Computed properties of Mg4Ag3In (P4/mmm)

The starting structure is a calculated one from the Alexandria database (agm005942674).

Method
Our DFT code relaxed the cell in r2SCAN, with our DFT code's soft PAW datasets, plane waves to 500 eV, Gaussian smearing of 0.1 eV. A copy was also relaxed with the hybrid HSE06 (our DFT code) and PBEsol (our DFT code).

Computing times, on virtual CPUs of a shared AMD EPYC server
Method | k-points | One run
r2SCAN (our DFT code) | 8×8×5 | 42 s on 1 CPU
r2SCAN (VASP) | 8×8×5 | not given
PBEsol (our DFT code) | 8×8×5 | 32 s on 1 CPU
r2SCAN+D3(BJ) (our DFT code) | 8×8×5 | 29 s on 1 CPU
SCAN+rVV10 (VASP) | 8×8×5 | not given
HSE06 (our DFT code) | 7×7×4 | 62 s on 4 CPUs
One run is the wall time to compute the 8-atom cell from scratch, at fixed geometry with those k-points, plus any analysis of its bands, orbitals and charges, which differs between methods.

The resistivity is only the part that phonons cause in a perfect, ordered crystal, by the Boltzmann equation with harmonic phonons and no thermal expansion. In tests, half of 74 compounds measured 1.1 to 2 times r2SCAN's value, or 1.2 to 2.1 times PBEsol's, in part from their defects. A quarter measured more, carbides often several times as much, and a few about a third less than was computed. The mean over directions is the inverse of the mean conductivity, and is near a polycrystal's value. HSE06 tends to make a metal's bands too wide and its moments too large, so a GGA is often nearer to measurement. The density of states is a broadened average over interpolated bands, and can be 20% or more from the value at the Fermi level itself.

Structure
Tetragonal, P4/mmm (No. 123), with a = 4.648 Å, c = 7.052 Å
Mg 4i (0, 1/2, 0.236)
Ag 1a (0, 0, 0), 1b (0, 0, 1/2), 1c (1/2, 1/2, 0)
In 1d (1/2, 1/2, 1/2)

Properties
Property | Method and value
Formation energy (eV/atom) | r2SCAN gives −0.186, HSE06 gives −0.194, PBEsol gives −0.207
Volume per atom (Å³) | r2SCAN gives 19.04, HSE06 gives 19.45, PBEsol gives 18.71
Resistivity from phonons at 300 K (mean over directions), in μΩ cm | PBEsol gives 7.42
Bulk modulus (GPa) | HSE06 gives 57, PBEsol gives 64
Density of states at E_F (states/eV per atom) | r2SCAN gives 0.25, HSE06 gives 0.26, PBEsol gives 0.27
Highest phonon at Γ (cm⁻¹) | HSE06 gives 248, PBEsol gives 256

It has no band gap in r2SCAN. It has none in HSE06 either.

Stability
At 0 K, PBEsol finds no imaginary vibration in a supercell of 144 atoms.